Monoclinic Sn3Ge3SeS2Te3 from first principles

This crystal was derived from SnGeSeTe (Cm; itself made from GeTe by substitution) by replacing 66.7% of the Se by S in an ordered pattern.

Method
The DFT code relaxed the cell in PBEsol, with the DFT code's soft PAW datasets, plane waves to 420 eV, Gaussian smearing of 0.02 eV. A copy was also relaxed with the machine-learned potential MACE-MPA-0.

Computing times, on virtual CPUs of a shared Intel Xeon (Granite Rapids) server
Method | k-points | One run
PBEsol | 4×4×4 | 4.1 min on 1 CPU
MACE-MPA-0 | n/a | under 1 s on 1 CPU
One run is the wall time to compute the 12-atom cell from scratch, at fixed geometry with those k-points, plus any analysis of its bands, orbitals and charges, which differs between methods.

Spin-orbit coupling is left out of the properties listed below, though the crystal holds Te. The formation energy's elemental references include the S8 molecule.

Structure
data_Sn3Ge3SeS2Te3
_symmetry_space_group_name_H-M 'Cm'
_symmetry_Int_Tables_number 8
_cell_length_a 7.158
_cell_length_b 12.405
_cell_length_c 7.308
_cell_angle_alpha 90
_cell_angle_beta 109.14
_cell_angle_gamma 90
loop_
_atom_site_label
_atom_site_fract_x
_atom_site_fract_y
_atom_site_fract_z
Ge1 0.1753 0 0.4881
Ge2 0.1776 0.3328 0.4906
S1 0.4278 0.3331 0.2395
Se1 0.4287 0 0.2443
Sn1 0.1872 0.1719 0.0357
Sn2 0.7025 0 0.0356
Te1 0.4181 0.1648 0.7124
Te2 0.919 0 0.7125

Sn has 2 S at 2.74, 1 Se at 2.85 and 3 Te at 3.22 to 3.30 Å; Ge has 2 S at 2.94 to 2.95, 1 Se at 2.93 and 3 Te at 2.83 to 2.85 Å.

Stability
The polar vibrations of monochalcogenides of Ge, Sn or Pb are sensitive to the pseudopotential, the basis and, with a narrow gap or none, the k-mesh. Under one functional, two programs can differ on them by tens of cm⁻¹, and even on whether the cell is stable, so a difference between methods needn't come from the functional. At 0 K, PBEsol finds no imaginary vibration at the zone centre.

Properties
Property | PBEsol | MACE-MPA-0
Band gap (eV) | 0.19 | n/a
Formation energy (eV/atom) | −0.261 | −0.254
Volume per atom (Å³) | 25.55 | 27.83
Bulk modulus (GPa) | 43 | 32
Shear modulus (GPa) | 28 | 14
Debye temperature from elasticity (K) | 245 | 178

The PBEsol gap is so narrow that the bands may be crossed or inverted.